Relaxed structures: TiO2

In strained TiO2, one Ti atom in 8 was replaced by Al, Ga or In. All runs used one cell of 24 atoms, in which the atoms and the lattice normal to the strained plane relaxed.

TiO2 (P42/mnm), under +1.2% of biaxial strain in the (001) plane, relaxed in PBEsol (VASP):
{"group": "P4_2/mnm", "cell": {"a": 4.649, "c": 2.921}, "sites": [["O", "4g", 0.1951, 0.1951, 0.5], ["Ti", "2a", 0, 0, 0]]}

TiO2 (P42/mnm), under +1.2% of biaxial strain in the (001) plane, relaxed in LDA (CP2K):
{"group": "P4_2/mnm", "cell": {"a": 4.649, "c": 2.881}, "sites": [["O", "4g", 0.1947, 0.1947, 0.5], ["Ti", "2a", 0, 0, 0]]}

Al substituting for Ti in TiO2 (P42/mnm), under +1.2% of biaxial strain in the (001) plane, 1 in 8, relaxed in PBEsol (VASP):
{"group": "Immm", "cell": {"a": 6.575, "b": 6.575, "c": 11.623}, "sites": [["Al", "2d", 0, 0.5, 0], ["O", "4e", 0.197, 0, 0], ["O", "4f", 0.1979, 0, 0.5], ["O", "8l", 0, 0.3038, 0.3745], ["O", "8l", 0, 0.3049, 0.1223], ["O", "8m", 0.1963, 0, 0.2498], ["Ti", "2b", 0, 0.5, 0.5], ["Ti", "4i", 0, 0, 0.1254], ["Ti", "4i", 0, 0, 0.3774], ["Ti", "4j", 0, 0.5, 0.245]]}

Al substituting for Ti in TiO2 (P42/mnm), under +1.2% of biaxial strain in the (001) plane, 1 in 8, relaxed in LDA (CP2K):
{"group": "Immm", "cell": {"a": 6.575, "b": 6.575, "c": 11.468}, "sites": [["Al", "2d", 0, 0.5, 0], ["O", "4e", 0.1967, 0, 0], ["O", "4f", 0.1969, 0, 0.5], ["O", "8l", 0, 0.3041, 0.3746], ["O", "8l", 0, 0.305, 0.1224], ["O", "8m", 0.1961, 0, 0.2498], ["Ti", "2b", 0, 0.5, 0.5], ["Ti", "4i", 0, 0, 0.1253], ["Ti", "4i", 0, 0, 0.3772], ["Ti", "4j", 0, 0.5, 0.245]]}

Ga substituting for Ti in TiO2 (P42/mnm), under +1.2% of biaxial strain in the (001) plane, 1 in 8, relaxed in PBEsol (VASP):
{"group": "Immm", "cell": {"a": 6.575, "b": 6.575, "c": 11.703}, "sites": [["Ga", "2d", 0, 0.5, 0], ["O", "4e", 0.1963, 0, 0], ["O", "4f", 0.1938, 0, 0.5], ["O", "8l", 0, 0.3002, 0.1274], ["O", "8l", 0, 0.3044, 0.3752], ["O", "8m", 0.1966, 0, 0.2504], ["Ti", "2b", 0, 0.5, 0.5], ["Ti", "4i", 0, 0, 0.1254], ["Ti", "4i", 0, 0, 0.377], ["Ti", "4j", 0, 0.5, 0.2476]]}

Ga substituting for Ti in TiO2 (P42/mnm), under +1.2% of biaxial strain in the (001) plane, 1 in 8, relaxed in LDA (CP2K):
{"group": "Immm", "cell": {"a": 6.575, "b": 6.575, "c": 11.549}, "sites": [["Ga", "2d", 0, 0.5, 0], ["O", "4e", 0.1959, 0, 0], ["O", "4f", 0.193, 0, 0.5], ["O", "8l", 0, 0.2999, 0.1279], ["O", "8l", 0, 0.3047, 0.3752], ["O", "8m", 0.1964, 0, 0.2505], ["Ti", "2b", 0, 0.5, 0.5], ["Ti", "4i", 0, 0, 0.1254], ["Ti", "4i", 0, 0, 0.3768], ["Ti", "4j", 0, 0.5, 0.2477]]}

In substituting for Ti in TiO2 (P42/mnm), under +1.2% of biaxial strain in the (001) plane, 1 in 8, relaxed in PBEsol (VASP):
{"group": "Immm", "cell": {"a": 6.575, "b": 6.575, "c": 11.928}, "sites": [["In", "2d", 0, 0.5, 0], ["O", "4e", 0.1936, 0, 0], ["O", "4f", 0.1844, 0, 0.5], ["O", "8l", 0, 0.2922, 0.1399], ["O", "8l", 0, 0.305, 0.3776], ["O", "8m", 0.1972, 0, 0.252], ["Ti", "2b", 0, 0.5, 0.5], ["Ti", "4i", 0, 0, 0.1261], ["Ti", "4i", 0, 0, 0.3758], ["Ti", "4j", 0, 0.5, 0.2533]]}

In substituting for Ti in TiO2 (P42/mnm), under +1.2% of biaxial strain in the (001) plane, 1 in 8, relaxed in LDA (CP2K):
{"group": "Immm", "cell": {"a": 6.575, "b": 6.575, "c": 11.767}, "sites": [["In", "2d", 0, 0.5, 0], ["O", "4e", 0.1931, 0, 0], ["O", "4f", 0.1839, 0, 0.5], ["O", "8l", 0, 0.2916, 0.1405], ["O", "8l", 0, 0.3053, 0.3777], ["O", "8m", 0.1971, 0, 0.252], ["Ti", "2b", 0, 0.5, 0.5], ["Ti", "4i", 0, 0, 0.126], ["Ti", "4i", 0, 0, 0.3757], ["Ti", "4j", 0, 0.5, 0.2533]]}
